Relaxed structures: SnSe

Hydrostatic pressure was applied to SnSe. The atoms and the lattice relaxed at each pressure.

SnSe (I4/m), relaxed in HSE06 (VASP):
{"group": "I4/m", "cell": {"a": 11.872, "c": 3.923}, "sites": [["Se", "8h", 0.1364, 0.6634, 0], ["Sn", "8h", 0.1114, 0.2157, 0]]}

SnSe (I4/m), at 1 GPa, relaxed in HSE06 (VASP):
{"group": "I4/m", "cell": {"a": 11.501, "c": 3.888}, "sites": [["Se", "8h", 0.1349, 0.6584, 0], ["Sn", "8h", 0.108, 0.211, 0]]}

SnSe (I4/m), at 1 GPa, relaxed in PBEsol (VASP):
{"group": "I4/m", "cell": {"a": 11.163, "c": 3.862}, "sites": [["Se", "8h", 0.1313, 0.6533, 0], ["Sn", "8h", 0.1052, 0.2064, 0]]}

SnSe (I4/m), at 1 GPa, relaxed in r2SCAN (VASP):
{"group": "I4/m", "cell": {"a": 11.499, "c": 3.888}, "sites": [["Se", "8h", 0.134, 0.6579, 0], ["Sn", "8h", 0.1074, 0.2112, 0]]}

SnSe (I4/m), at 2 GPa, relaxed in HSE06 (VASP):
{"group": "I4/m", "cell": {"a": 11.287, "c": 3.854}, "sites": [["Se", "8h", 0.1338, 0.6555, 0], ["Sn", "8h", 0.1064, 0.208, 0]]}

SnSe (I4/m), at 2 GPa, relaxed in PBEsol (VASP):
{"group": "I4/m", "cell": {"a": 11.003, "c": 3.823}, "sites": [["Se", "8h", 0.1304, 0.6509, 0], ["Sn", "8h", 0.1045, 0.2034, 0]]}

SnSe (I4/m), at 2 GPa, relaxed in r2SCAN (VASP):
{"group": "I4/m", "cell": {"a": 11.297, "c": 3.856}, "sites": [["Se", "8h", 0.1332, 0.6552, 0], ["Sn", "8h", 0.106, 0.208, 0]]}

SnSe (I4/m), at 3 GPa, relaxed in HSE06 (VASP):
{"group": "I4/m", "cell": {"a": 11.133, "c": 3.821}, "sites": [["Se", "8h", 0.1329, 0.6534, 0], ["Sn", "8h", 0.1056, 0.2055, 0]]}

SnSe (I4/m), at 3 GPa, relaxed in PBEsol (VASP):
{"group": "I4/m", "cell": {"a": 10.878, "c": 3.786}, "sites": [["Se", "8h", 0.1296, 0.6488, 0], ["Sn", "8h", 0.1042, 0.2007, 0]]}

SnSe (I4/m), at 3 GPa, relaxed in r2SCAN (VASP):
{"group": "I4/m", "cell": {"a": 11.143, "c": 3.825}, "sites": [["Se", "8h", 0.1325, 0.6532, 0], ["Sn", "8h", 0.1051, 0.2055, 0]]}
